Relaxed structures from a DFT study of Co on B's site in BN (P63/mmc)

They can include metastable forms and reference structures, such as a clean host or a free molecule. Learned potentials proposed many of the starting structures, and made any amorphous part.

A periodic cell (B99CoN100, charge -1, atomic moments summing to 2.7 μB), relaxed in r2SCAN+rVV10:
200
Lattice="12.5026 0 0 6.2513 10.8276 0 0 0 13.0573" pbc="T T T"
Co 12.505 1.441 0.367
N 1.387 0.643 1.302
N 11.114 0.64 1.292
N 12.504 3.051 1.285
B 2.524 1.42 1.534
B 9.98 1.42 1.53
N 10 2.889 1.54
B 11.262 3.641 1.527
B 13.745 3.641 1.533
N 6.252 9.38 1.547
B 7.534 10.097 1.533
B 17.473 10.096 1.535
N 2.504 2.889 1.55
B 8.761 3.604 1.641
B 6.252 7.95 1.648
N 3.782 0.717 1.733
N 6.253 0.719 1.739
N 8.723 0.718 1.74
B 5.01 1.442 1.724
B 7.495 1.443 1.726
N 5.004 2.888 1.683
N 7.501 2.889 1.679
B 3.743 3.604 1.65
B 6.252 3.608 1.675
N 3.754 5.053 1.694
N 6.252 5.053 1.661
N 8.751 5.054 1.678
N 11.242 5.08 1.74
N 13.764 5.08 1.748
B 5.001 5.775 1.683
B 7.503 5.775 1.674
B 10 5.781 1.726
B 12.503 5.782 1.749
B 15.007 5.781 1.742
N 5.002 7.216 1.693
N 7.503 7.216 1.681
N 10.005 7.219 1.74
B 8.758 7.934 1.723
B 11.254 7.94 1.746
B 16.25 7.934 1.742
N 8.772 9.36 1.732
N 11.26 9.38 1.744
N 16.236 9.361 1.748
B 10.01 10.101 1.736
B 12.504 10.104 1.746
B 14.997 10.102 1.75
N 12.503 7.225 1.754
N 15.002 7.219 1.757
B 13.753 7.94 1.755
N 13.748 9.38 1.754
B 1.249 0.723 4.858
B 3.75 0.723 4.9
B 6.252 0.723 4.924
B 8.754 0.723 4.899
B 11.254 0.723 4.857
N 2.501 1.444 4.883
N 5.001 1.444 4.921
N 7.502 1.444 4.92
N 10.003 1.444 4.881
N 12.503 1.444 4.86
B 2.499 2.887 4.881
B 5.001 2.888 4.909
B 7.502 2.888 4.906
B 10.004 2.887 4.877
B 12.503 2.886 4.859
N 3.751 3.609 4.907
N 6.252 3.61 4.917
N 8.752 3.609 4.901
N 11.253 3.609 4.882
N 13.753 3.609 4.886
B 3.751 5.053 4.912
B 6.252 5.053 4.911
B 8.752 5.053 4.906
B 11.253 5.051 4.9
B 13.753 5.051 4.904
N 5.001 5.775 4.92
N 7.502 5.775 4.915
N 10.002 5.775 4.92
N 12.503 5.775 4.923
N 15.004 5.775 4.926
B 5.002 7.219 4.911
B 7.502 7.219 4.907
B 10.002 7.218 4.922
B 12.503 7.218 4.933
B 15.004 7.218 4.929
N 6.252 7.941 4.905
N 8.752 7.94 4.919
N 11.252 7.94 4.94
N 13.753 7.94 4.943
N 16.254 7.94 4.925
B 6.252 9.386 4.879
B 8.751 9.385 4.898
B 11.252 9.385 4.931
B 13.754 9.385 4.933
B 16.255 9.385 4.902
N 7.502 10.106 4.881
N 10.002 10.106 4.92
N 12.503 10.106 4.94
N 15.004 10.106 4.923
N 17.504 10.106 4.883
N 1.25 0.722 8.133
N 11.252 0.722 8.133
B 2.5 1.444 8.14
B 10.002 1.444 8.139
B 12.502 1.444 8.127
N 2.501 2.888 8.141
N 10.002 2.888 8.139
N 12.503 2.888 8.132
B 11.252 3.609 8.139
B 13.753 3.609 8.14
N 6.251 9.384 8.142
B 7.502 10.106 8.14
B 17.503 10.106 8.141
N 3.751 0.722 8.152
N 6.251 0.722 8.165
N 8.752 0.722 8.151
B 5.001 1.444 8.158
B 7.501 1.444 8.158
N 5.001 2.888 8.159
N 7.502 2.888 8.158
B 3.751 3.609 8.153
B 6.251 3.609 8.161
B 8.752 3.609 8.151
N 3.751 5.053 8.16
N 6.251 5.053 8.164
N 8.752 5.053 8.157
N 11.252 5.053 8.15
N 13.753 5.053 8.152
B 5.001 5.775 8.162
B 7.501 5.775 8.161
B 10.002 5.775 8.157
B 12.502 5.775 8.157
B 15.003 5.775 8.159
N 5.001 7.219 8.161
N 7.502 7.219 8.159
N 10.002 7.219 8.164
N 12.502 7.219 8.169
N 15.003 7.219 8.167
B 6.251 7.941 8.154
B 8.752 7.941 8.158
B 11.252 7.94 8.168
B 13.753 7.94 8.169
B 16.253 7.941 8.16
N 8.752 9.384 8.152
N 11.252 9.384 8.169
N 13.753 9.384 8.169
N 16.253 9.384 8.153
B 10.002 10.106 8.157
B 12.502 10.106 8.168
B 15.003 10.106 8.158
B 1.265 0.714 11.35
B 11.237 0.714 11.348
N 2.506 1.446 11.339
N 9.995 1.446 11.337
N 12.502 1.444 11.311
B 12.502 2.905 11.346
N 11.247 3.614 11.335
N 13.758 3.614 11.335
N 7.502 10.099 11.341
N 17.502 10.099 11.34
B 3.753 0.723 11.408
B 8.749 0.723 11.409
N 5.002 1.445 11.433
N 7.5 1.445 11.433
B 2.504 2.89 11.361
B 5.001 2.888 11.43
B 7.5 2.888 11.428
B 9.998 2.89 11.36
N 3.753 3.611 11.402
N 6.251 3.61 11.436
N 8.749 3.611 11.399
B 3.751 5.054 11.432
B 6.251 5.053 11.442
B 8.751 5.054 11.428
B 11.25 5.055 11.405
B 13.754 5.055 11.408
N 5.001 5.775 11.44
N 7.501 5.775 11.437
N 10.001 5.776 11.431
N 12.502 5.775 11.428
N 15.004 5.776 11.435
B 5 7.218 11.434
B 7.501 7.218 11.432
N 6.251 7.938 11.406
N 8.751 7.939 11.435
N 16.253 7.939 11.438
B 6.251 9.38 11.366
B 8.752 9.382 11.411
B 16.252 9.382 11.411
N 10.002 10.106 11.431
N 15.002 10.106 11.432
B 6.251 0.722 11.454
B 10.002 7.219 11.453
B 12.502 7.218 11.464
B 15.003 7.219 11.457
N 11.252 7.94 11.464
N 13.752 7.94 11.466
B 11.252 9.384 11.464
B 13.753 9.384 11.465
N 12.502 10.106 11.465

A periodic cell (B99CoN100, charge +1, atomic moments summing to 0.9 μB), relaxed in r2SCAN+rVV10:
200
Lattice="12.5026 0 0 6.2513 10.8276 0 0 0 13.0573" pbc="T T T"
Co 12.5 1.442 0.614
N 1.336 0.673 1.457
N 11.164 0.672 1.46
N 12.502 2.988 1.451
B 2.531 1.455 1.601
B 9.969 1.454 1.601
N 2.508 2.893 1.605
N 7.498 2.89 1.649
N 9.993 2.893 1.6
B 3.761 3.616 1.645
B 6.25 3.613 1.649
B 8.74 3.616 1.64
B 11.228 3.633 1.599
B 13.776 3.632 1.602
N 6.25 5.054 1.639
N 8.748 5.056 1.649
B 7.498 5.774 1.648
B 6.25 7.929 1.644
N 6.251 9.376 1.605
B 7.509 10.075 1.602
B 17.495 10.074 1.606
N 3.763 0.719 1.674
N 6.25 0.722 1.675
N 8.737 0.72 1.679
B 5.008 1.448 1.672
B 7.492 1.449 1.673
N 5.003 2.89 1.651
N 3.752 5.055 1.655
N 11.247 5.067 1.679
N 13.755 5.067 1.682
B 5.003 5.774 1.652
B 9.994 5.781 1.672
B 12.501 5.784 1.681
B 15.009 5.781 1.679
N 5 7.216 1.655
N 7.501 7.216 1.651
N 10.001 7.219 1.671
N 12.501 7.221 1.675
N 15.001 7.22 1.682
B 8.753 7.932 1.672
B 11.252 7.941 1.675
B 13.751 7.941 1.681
B 16.251 7.932 1.68
N 8.76 9.375 1.677
N 11.254 9.383 1.671
N 13.749 9.383 1.676
N 16.243 9.375 1.685
B 10.009 10.102 1.676
B 12.501 10.106 1.676
B 14.994 10.102 1.682
B 1.25 0.723 4.886
B 3.752 0.722 4.902
B 6.252 0.722 4.911
B 8.752 0.722 4.902
B 11.254 0.723 4.885
N 2.501 1.444 4.887
N 5.002 1.444 4.905
N 7.502 1.444 4.905
N 10.003 1.444 4.887
N 12.503 1.444 4.883
B 2.501 2.888 4.894
B 5.002 2.888 4.906
B 7.502 2.888 4.905
B 10.003 2.888 4.894
B 12.503 2.887 4.886
N 3.751 3.61 4.9
N 6.252 3.61 4.905
N 8.752 3.61 4.899
N 11.253 3.61 4.888
N 13.753 3.609 4.888
B 3.751 5.054 4.907
B 6.252 5.053 4.907
B 8.752 5.053 4.905
B 11.253 5.053 4.902
B 13.753 5.053 4.903
N 5.002 5.775 4.906
N 7.502 5.775 4.905
N 10.003 5.775 4.905
N 12.503 5.775 4.905
N 15.003 5.775 4.907
B 5.001 7.219 4.907
B 7.502 7.219 4.906
B 10.003 7.219 4.911
B 12.503 7.219 4.914
B 15.003 7.219 4.912
N 6.252 7.941 4.9
N 8.752 7.941 4.905
N 11.253 7.941 4.912
N 13.753 7.941 4.913
N 16.254 7.941 4.907
B 6.252 9.385 4.894
B 8.752 9.384 4.902
B 11.253 9.384 4.913
B 13.753 9.384 4.914
B 16.254 9.384 4.903
N 7.502 10.107 4.888
N 10.002 10.106 4.904
N 12.503 10.106 4.912
N 15.004 10.106 4.905
N 17.504 10.107 4.888
N 1.25 0.722 8.165
N 3.751 0.722 8.16
N 6.251 0.722 8.161
N 8.752 0.722 8.16
N 11.253 0.722 8.165
B 2.502 1.444 8.157
B 5.001 1.444 8.157
B 7.501 1.444 8.157
B 10.001 1.444 8.157
B 12.503 1.444 8.154
N 2.501 2.888 8.16
N 5.001 2.888 8.16
N 7.502 2.888 8.16
N 10.002 2.888 8.159
N 12.503 2.888 8.165
B 3.752 3.61 8.156
B 6.251 3.61 8.158
B 8.751 3.61 8.156
B 11.251 3.61 8.156
B 13.754 3.61 8.157
N 3.751 5.053 8.16
N 6.251 5.053 8.161
N 8.752 5.053 8.159
N 11.252 5.053 8.159
N 13.753 5.053 8.16
B 5.001 5.775 8.158
B 7.501 5.775 8.158
B 10.002 5.775 8.157
B 12.503 5.776 8.158
B 15.004 5.775 8.157
N 5.001 7.219 8.16
N 7.502 7.219 8.16
N 10.002 7.219 8.16
N 12.503 7.219 8.162
N 15.003 7.219 8.161
B 6.251 7.939 8.157
B 8.752 7.94 8.157
B 11.252 7.94 8.159
B 13.753 7.94 8.159
B 16.253 7.94 8.158
N 6.251 9.384 8.16
N 8.752 9.384 8.16
N 11.252 9.384 8.162
N 13.753 9.384 8.162
N 16.254 9.384 8.16
B 7.502 10.105 8.157
B 10.002 10.106 8.158
B 12.503 10.106 8.159
B 15.003 10.106 8.158
B 17.503 10.105 8.157
B 1.279 0.706 11.416
B 3.76 0.719 11.406
B 6.251 0.721 11.427
B 8.742 0.719 11.406
B 11.223 0.706 11.415
N 2.502 1.444 11.394
N 5.002 1.444 11.422
N 7.5 1.444 11.422
N 9.999 1.444 11.394
B 2.507 2.892 11.394
B 5.003 2.888 11.419
B 7.499 2.888 11.419
B 9.995 2.892 11.395
B 12.502 2.921 11.415
N 3.75 3.61 11.414
N 6.251 3.61 11.428
N 8.752 3.61 11.414
N 11.251 3.612 11.394
N 13.753 3.612 11.393
B 3.751 5.055 11.419
B 6.251 5.054 11.427
B 8.751 5.055 11.419
B 11.251 5.064 11.405
B 13.754 5.064 11.405
N 5 5.776 11.429
N 7.502 5.776 11.428
N 10.002 5.776 11.421
N 12.502 5.777 11.419
N 15.003 5.776 11.423
B 4.999 7.218 11.421
B 7.502 7.218 11.42
B 10.003 7.22 11.426
B 12.502 7.222 11.431
B 15.001 7.22 11.427
N 6.251 7.942 11.417
N 8.752 7.94 11.423
N 11.252 7.941 11.437
N 13.752 7.941 11.438
N 16.252 7.94 11.424
B 6.251 9.377 11.398
B 8.759 9.379 11.407
B 11.255 9.383 11.432
B 13.75 9.383 11.432
B 16.245 9.379 11.407
N 7.502 10.105 11.398
N 10.003 10.106 11.421
N 12.502 10.106 11.437
N 15.002 10.106 11.421
N 17.502 10.105 11.396
N 12.502 1.444 11.575

A periodic cell (B47CoN48, atomic moments summing to 1.8 μB), relaxed in r2SCAN+rVV10:
96
Lattice="3.7508 -6.4965 6.5286 -7.5016 0 6.5286 -5.001 -8.662 0" pbc="T T T"
N -3.646 -8.04 1.419
B -3.719 -9.427 1.594
B -2.488 -7.243 1.584
N -2.517 -5.785 1.594
B -3.764 -5.026 1.6
N 0.004 -1.462 1.609
B -1.248 -0.736 1.607
B -1.267 -5.063 1.654
N -3.751 -3.584 1.741
N -1.256 -3.617 1.682
B -2.501 -2.884 1.728
B -0.003 -2.899 1.661
N -2.504 -1.444 1.727
B -3.757 -12.267 4.868
N -5.002 -11.548 4.892
N -2.504 -11.546 4.855
B -7.499 -10.107 4.916
B -5.001 -10.103 4.896
B -2.504 -10.099 4.882
N -8.751 -9.385 4.911
N -6.251 -9.384 4.906
N -3.751 -9.382 4.894
N -1.251 -9.383 4.906
B -8.745 -7.943 4.887
B -6.248 -7.94 4.896
B -3.753 -7.938 4.898
B -1.253 -7.939 4.911
N -7.5 -7.219 4.891
N -5.001 -7.218 4.903
N -2.5 -7.219 4.911
N 0 -7.218 4.909
B -7.499 -5.776 4.892
B -5 -5.777 4.902
B -2.503 -5.776 4.912
B -0.007 -5.776 4.892
N -6.251 -5.054 4.902
N -3.75 -5.053 4.917
N -1.252 -5.053 4.909
N 1.247 -5.052 4.863
B -6.25 -3.612 4.905
B -3.75 -3.612 4.921
B -1.252 -3.609 4.909
N -5 -2.889 4.918
N -2.5 -2.888 4.925
B -4.996 -1.449 4.899
Co -1.252 -13.71 7.077
N -2.588 -14.483 7.966
N -1.281 -12.124 7.953
B -3.767 -13.698 8.122
N -3.759 -12.251 8.128
B -2.517 -11.492 8.128
N -6.253 -12.267 8.199
B -7.501 -11.553 8.211
B -5.005 -11.54 8.183
N -9.978 -10.145 8.243
N -7.494 -10.113 8.218
N -5.005 -10.096 8.206
B -8.743 -9.397 8.231
B -6.251 -9.382 8.211
B -3.763 -9.358 8.234
N -8.732 -7.953 8.232
N -6.249 -7.939 8.213
N -3.758 -7.921 8.223
B -7.498 -7.222 8.216
B -5.006 -7.211 8.207
B -2.503 -7.21 8.231
B 0.001 -7.21 8.247
N -7.511 -5.779 8.194
N -5.006 -5.772 8.204
N -2.502 -5.771 8.221
N -0.011 -5.767 8.227
B -6.261 -5.059 8.197
B -3.752 -5.058 8.204
B -1.255 -5.046 8.217
N -6.253 -3.622 8.2
N -3.746 -3.623 8.219
B -4.995 -2.911 8.224
N -2.519 -10.059 8.261
B -1.254 -9.363 8.264
N -1.252 -7.923 8.256
B -7.48 -14.452 11.406
N -6.249 -13.715 11.393
B -6.247 -12.269 11.399
B -8.754 -12.245 11.402
N -5.001 -11.55 11.416
N -7.5 -11.547 11.393
B -7.503 -10.1 11.421
B -5.001 -10.107 11.425
N -6.251 -9.384 11.43
N -3.751 -9.385 11.427
B -6.257 -7.943 11.422
B -3.75 -7.946 11.406
N -5.002 -7.221 11.397
N -2.499 -7.223 11.394
B -5.023 -5.787 11.404
N -8.751 -13.714 11.483

A periodic cell (B47CoN48, charge +2), relaxed in HSE06:
96
Lattice="3.7508 -6.4965 6.5286 -7.5016 0 6.5286 -5.001 -8.662 0" pbc="T T T"
B -1.235 -5.048 1.614
N -3.753 -3.599 1.584
N -1.251 -3.609 1.6
B -2.498 -2.889 1.579
B 0.005 -2.905 1.616
N -2.51 -1.448 1.584
B -3.74 -9.43 1.678
B -2.457 -7.204 1.675
N -2.496 -5.771 1.659
B -3.72 -5.024 1.66
N -0.001 -1.451 1.661
B -1.26 -0.764 1.658
N -6.328 -7.98 1.787
N -3.677 -7.983 1.813
N -5.005 -5.689 1.793
Co -5.009 -7.218 2.583
N -5.001 -7.219 4.532
B -6.296 -7.965 4.798
B -3.705 -7.967 4.794
B -5.002 -5.723 4.792
B -3.747 -12.273 4.911
N -2.498 -11.55 4.924
N -5.002 -11.549 4.899
B -7.512 -10.11 4.897
B -5.001 -10.117 4.878
B -2.488 -10.114 4.902
N -8.753 -9.383 4.898
N -6.251 -9.384 4.864
N -3.75 -9.386 4.866
N -1.248 -9.385 4.894
B -8.765 -7.944 4.903
B -1.237 -7.946 4.889
N -7.503 -7.218 4.865
N -2.498 -7.218 4.858
N 0.002 -7.219 4.894
B -7.512 -5.768 4.874
B -2.491 -5.769 4.871
B 0.003 -5.777 4.899
N -6.252 -5.051 4.858
N -3.75 -5.052 4.86
N -1.25 -5.052 4.89
N 1.249 -5.051 4.918
B -6.254 -3.595 4.891
B -3.753 -3.598 4.894
B -1.252 -3.608 4.897
N -5.001 -2.885 4.892
N -2.503 -2.886 4.898
B -5.007 -1.44 4.901
N -6.258 -12.269 8.141
B -7.508 -11.55 8.139
B -5.023 -11.538 8.148
N -9.994 -10.114 8.142
N -7.501 -10.106 8.135
N -5.006 -10.101 8.128
N -2.508 -10.092 8.121
B -8.743 -9.39 8.139
B -6.255 -9.38 8.129
B -3.762 -9.372 8.118
B -1.255 -9.373 8.113
N -8.741 -7.944 8.135
N -6.251 -7.938 8.114
N -3.755 -7.935 8.107
N -1.256 -7.937 8.109
B -7.491 -7.216 8.128
B -5.003 -7.215 8.129
B -2.508 -7.213 8.117
B -0.012 -7.221 8.115
N -7.5 -5.774 8.134
N -5.001 -5.775 8.128
N -2.506 -5.774 8.124
N -0.016 -5.777 8.128
B -6.246 -5.056 8.139
B -3.753 -5.053 8.134
B -1.267 -5.048 8.129
N -6.251 -3.613 8.143
N -3.752 -3.612 8.137
B -4.997 -2.899 8.139
B -3.8 -13.698 8.193
N -3.762 -12.264 8.192
B -2.538 -11.517 8.194
B -6.253 -12.272 11.438
N -7.5 -11.551 11.447
N -5 -11.549 11.424
B -7.496 -10.109 11.427
B -5.001 -10.102 11.422
N -6.249 -9.384 11.421
N -3.75 -9.382 11.427
B -6.247 -7.941 11.425
B -3.753 -7.937 11.434
N -5 -7.217 11.441
N -2.502 -7.217 11.445
B -7.505 -14.437 11.453
N -8.752 -13.716 11.471
N -6.252 -13.715 11.451
B -8.749 -12.274 11.455
B -5.002 -5.774 11.45

A periodic cell (B47CoN48, charge +1, net moment 1 μB), relaxed in HSE06:
96
Lattice="3.7508 -6.4965 6.5286 -7.5016 0 6.5286 -5.001 -8.662 0" pbc="T T T"
N -3.66 -7.993 1.467
B -3.739 -9.42 1.605
B -2.463 -7.211 1.604
N -2.492 -5.772 1.615
B -1.238 -5.051 1.65
B -3.726 -5.031 1.613
N 0.001 -1.453 1.615
B -1.257 -0.754 1.615
N -3.749 -3.599 1.692
N -1.248 -3.611 1.665
B -2.497 -2.89 1.693
B 0.004 -2.899 1.65
N -2.509 -1.451 1.694
B -3.758 -12.267 4.876
N -5 -11.549 4.886
N -2.501 -11.547 4.873
B -7.497 -10.108 4.897
B -5.001 -10.104 4.886
B -2.503 -10.096 4.874
N -8.749 -9.385 4.893
N -6.249 -9.384 4.887
N -3.75 -9.382 4.877
N -1.251 -9.383 4.885
B -8.741 -7.945 4.878
B -6.247 -7.941 4.886
B -3.753 -7.937 4.887
B -1.254 -7.938 4.891
N -7.499 -7.219 4.878
N -5 -7.218 4.887
N -2.501 -7.218 4.89
N -0.001 -7.218 4.891
B -7.499 -5.776 4.882
B -5.001 -5.776 4.893
B -2.503 -5.775 4.897
B -0.01 -5.778 4.884
N -6.251 -5.053 4.886
N -3.751 -5.054 4.897
N -1.251 -5.054 4.895
N 1.248 -5.053 4.879
B -6.249 -3.612 4.891
B -3.748 -3.612 4.902
B -1.252 -3.61 4.897
N -4.999 -2.889 4.898
N -2.499 -2.888 4.904
B -4.992 -1.451 4.888
Co -1.248 -13.717 7.171
N -2.589 -14.487 7.997
N -1.251 -12.168 7.992
B -3.786 -13.704 8.131
N -3.76 -12.266 8.13
B -2.527 -11.523 8.13
N -6.255 -12.271 8.182
B -7.502 -11.55 8.187
B -5.013 -11.542 8.167
N -9.99 -10.119 8.198
N -7.498 -10.108 8.187
N -5.003 -10.103 8.178
N -2.507 -10.091 8.203
B -8.742 -9.389 8.192
B -6.251 -9.382 8.183
B -3.759 -9.374 8.194
B -1.253 -9.376 8.216
N -8.735 -7.944 8.194
N -6.246 -7.94 8.188
N -3.753 -7.936 8.197
N -1.255 -7.938 8.218
B -7.488 -7.218 8.19
B -5 -7.217 8.189
B -2.504 -7.217 8.205
B -0.008 -7.22 8.216
N -7.497 -5.776 8.182
N -5.001 -5.775 8.194
N -2.506 -5.775 8.206
N -0.016 -5.776 8.204
B -6.248 -5.055 8.185
B -3.753 -5.055 8.188
B -1.262 -5.05 8.198
N -6.248 -3.613 8.184
N -3.749 -3.614 8.199
B -4.996 -2.899 8.194
B -7.472 -14.454 11.432
N -6.248 -13.715 11.405
B -6.245 -12.268 11.401
B -8.753 -12.238 11.428
N -7.501 -11.548 11.403
N -5.001 -11.549 11.408
B -7.503 -10.098 11.404
B -5.002 -10.106 11.41
N -6.253 -9.383 11.411
N -3.751 -9.384 11.416
B -6.259 -7.944 11.408
B -3.751 -7.948 11.408
N -5.002 -7.22 11.408
N -2.499 -7.221 11.412
B -5.03 -5.791 11.431
N -8.752 -13.715 11.592

A periodic cell (B47CoN48, net moment 2 μB), relaxed in HSE06:
96
Lattice="3.7508 -6.4965 6.5286 -7.5016 0 6.5286 -5.001 -8.662 0" pbc="T T T"
N -3.751 -3.604 1.547
B -2.504 -2.888 1.546
N -2.527 -1.458 1.535
N -2.482 -5.769 1.649
B -1.24 -5.043 1.605
N -1.246 -3.6 1.588
B 0.001 -2.865 1.615
B -3.715 -9.385 1.678
B -2.436 -7.227 1.666
B -3.735 -5.042 1.651
N 0.001 -1.422 1.671
B -1.287 -0.725 1.665
N -6.408 -7.991 1.827
N -3.597 -7.985 1.831
N -5.006 -5.667 1.805
Co -5.004 -7.216 2.658
N -5.001 -7.219 4.817
B -3.749 -12.273 4.9
N -2.499 -11.551 4.901
N -5.001 -11.549 4.904
B -7.508 -10.108 4.902
B -5.001 -10.11 4.92
B -2.494 -10.111 4.906
N -8.753 -9.383 4.889
N -6.253 -9.385 4.925
N -3.748 -9.386 4.926
N -1.249 -9.385 4.886
B -6.276 -7.952 4.914
B -3.727 -7.953 4.911
B -8.76 -7.941 4.91
B -1.242 -7.943 4.896
N -7.505 -7.217 4.932
N -2.496 -7.218 4.924
N 0.002 -7.218 4.878
B -7.508 -5.772 4.922
B -2.496 -5.772 4.912
B 0.003 -5.774 4.889
B -5.002 -5.749 4.912
N -6.252 -5.05 4.925
N -3.75 -5.05 4.92
N -1.25 -5.052 4.894
N 1.251 -5.053 4.891
B -6.254 -3.602 4.901
B -3.751 -3.602 4.9
B -1.25 -3.609 4.896
N -5.002 -2.887 4.887
N -2.5 -2.887 4.891
B -5.004 -1.442 4.885
N -6.262 -12.274 8.119
B -7.502 -11.552 8.115
B -5.012 -11.551 8.139
N -9.976 -10.121 8.096
N -7.489 -10.111 8.109
N -5.006 -10.107 8.125
N -2.517 -10.097 8.1
B -8.732 -9.387 8.097
B -6.247 -9.383 8.114
B -3.761 -9.381 8.108
B -1.258 -9.389 8.083
N -8.697 -7.944 8.085
N -6.235 -7.938 8.106
N -3.756 -7.94 8.104
N -1.269 -7.949 8.074
B -7.474 -7.211 8.102
B -4.996 -7.214 8.12
B -2.51 -7.22 8.095
B -0.024 -7.226 8.067
N -7.49 -5.766 8.124
N -5.007 -5.772 8.119
N -2.524 -5.779 8.103
N -0.059 -5.784 8.07
B -3.761 -5.052 8.117
B -1.283 -5.056 8.093
B -6.251 -5.039 8.127
N -6.252 -3.598 8.132
N -3.749 -3.614 8.114
B -4.993 -2.89 8.111
B -3.819 -13.733 8.191
N -3.774 -12.275 8.188
B -2.528 -11.538 8.192
B -7.505 -14.436 11.422
N -8.752 -13.715 11.417
N -6.253 -13.715 11.426
B -8.75 -12.274 11.424
B -6.253 -12.273 11.426
N -7.501 -11.55 11.417
N -5.002 -11.549 11.429
B -7.499 -10.108 11.41
B -5.001 -10.104 11.415
N -6.25 -9.384 11.4
N -3.751 -9.382 11.415
B -6.249 -7.94 11.405
B -3.751 -7.937 11.412
N -5 -7.218 11.407
N -2.5 -7.218 11.412
B -4.999 -5.774 11.42

A periodic cell (B47CoN48, charge -1, net moment 3 μB), relaxed in HSE06:
96
Lattice="3.7508 -6.4965 6.5286 -7.5016 0 6.5286 -5.001 -8.662 0" pbc="T T T"
N -3.591 -8.032 1.368
B -3.705 -9.402 1.562
B -2.462 -7.249 1.565
N -2.5 -5.777 1.585
B -3.763 -5.013 1.581
N 0.002 -1.443 1.581
B -1.291 -0.731 1.579
B -1.263 -5.058 1.658
N -1.246 -3.612 1.698
B -0.002 -2.874 1.655
N -3.746 -3.579 1.779
B -2.502 -2.887 1.767
N -2.525 -1.463 1.776
N -2.504 -11.546 4.832
N 1.246 -5.051 4.84
B -3.756 -12.268 4.851
N -5.003 -11.547 4.882
B -7.5 -10.105 4.91
B -5.002 -10.103 4.884
B -2.503 -10.102 4.87
N -8.751 -9.384 4.91
N -6.251 -9.383 4.901
N -3.751 -9.383 4.886
N -1.25 -9.384 4.9
B -8.747 -7.941 4.877
B -6.248 -7.94 4.885
B -3.752 -7.939 4.888
B -1.252 -7.94 4.907
N -7.499 -7.22 4.886
N -4.999 -7.218 4.894
N -2.5 -7.219 4.908
N 0 -7.218 4.908
B -7.498 -5.777 4.88
B -5.001 -5.777 4.893
B -2.502 -5.776 4.908
B -0.004 -5.775 4.887
N -6.25 -5.053 4.896
N -3.751 -5.054 4.915
N -1.251 -5.053 4.909
B -6.249 -3.612 4.899
B -3.75 -3.612 4.918
B -1.252 -3.609 4.904
N -4.999 -2.888 4.92
N -2.5 -2.887 4.926
B -4.998 -1.447 4.898
Co -1.246 -13.717 6.996
N -2.657 -14.524 7.884
N -1.254 -12.091 7.883
B -3.787 -13.742 8.085
N -3.753 -12.27 8.09
B -2.495 -11.504 8.087
N -6.251 -12.271 8.195
B -7.494 -11.556 8.207
B -4.987 -11.557 8.168
N -9.966 -10.145 8.242
N -7.483 -10.116 8.218
N -5.001 -10.107 8.2
B -8.732 -9.395 8.235
B -6.241 -9.386 8.21
B -3.761 -9.368 8.236
N -8.7 -7.952 8.247
N -6.237 -7.941 8.213
N -3.758 -7.927 8.226
B -7.481 -7.219 8.223
B -5 -7.213 8.207
B -2.506 -7.216 8.243
N -7.498 -5.774 8.197
N -5.005 -5.773 8.197
N -2.516 -5.776 8.225
B -6.256 -5.05 8.194
B -3.755 -5.057 8.201
B -1.269 -5.052 8.231
N -6.251 -3.613 8.192
N -3.743 -3.622 8.21
B -4.991 -2.904 8.218
N -2.523 -10.063 8.265
B -1.256 -9.373 8.287
N -1.265 -7.932 8.284
B -0.012 -7.218 8.284
N -0.048 -5.777 8.26
B -7.484 -14.447 11.377
N -8.752 -13.715 11.38
N -6.247 -13.714 11.37
B -8.753 -12.25 11.369
B -6.247 -12.269 11.381
N -7.498 -11.546 11.366
N -4.998 -11.55 11.404
B -7.502 -10.103 11.413
B -5.001 -10.107 11.419
N -6.251 -9.384 11.429
N -3.75 -9.386 11.42
B -6.254 -7.942 11.419
B -3.751 -7.945 11.396
N -5.002 -7.223 11.377
N -2.499 -7.222 11.382
B -5.02 -5.785 11.376
